Relaxed structures: TaNbC2

Films of TaNbC2 with (11-20) faces were cut to different thicknesses. Each has the bulk's composition, and bare surfaces. The in-plane lattice was held at the bulk's, and all atoms relaxed.

The (11-20) surface of TaNbC2 (P-6m2), 3.7 Å film, relaxed in PBEsol (VASP):
8
Lattice="4.3899 0 0 0 6.3816 0 0 0 14.8392" pbc="T T F"
C 0.252 5.583 5.948
Ta 2.447 5.584 6.214
Nb 0.252 0.798 7.419
C 2.447 0.798 7.419
Nb 0.252 3.989 7.42
C 2.447 3.989 7.421
Ta 2.447 2.393 8.625
C 0.252 2.393 8.892

The (11-20) surface of TaNbC2 (P-6m2), 9.2 Å film, relaxed in PBEsol (VASP):
20
Lattice="4.3899 0 0 0 6.3816 0 0 0 20.357" pbc="T T F"
C 0.252 5.162 6.226
Ta 2.447 5.302 6.462
C 2.447 0.919 6.752
Nb 0.252 0.797 6.891
Nb 0.252 4.383 8.284
C 2.447 4.389 8.302
Ta 2.447 2.22 8.369
C 0.252 2.286 8.378
Nb 0.252 1.066 10.178
C 2.447 1.123 10.178
C 0.252 5.325 10.178
Ta 2.447 5.386 10.178
Ta 2.447 2.22 11.988
C 0.252 2.286 11.979
Nb 0.252 4.383 12.073
C 2.447 4.389 12.055
Nb 0.252 0.797 13.466
C 2.447 0.919 13.605
Ta 2.447 5.302 13.894
C 0.252 5.162 14.131
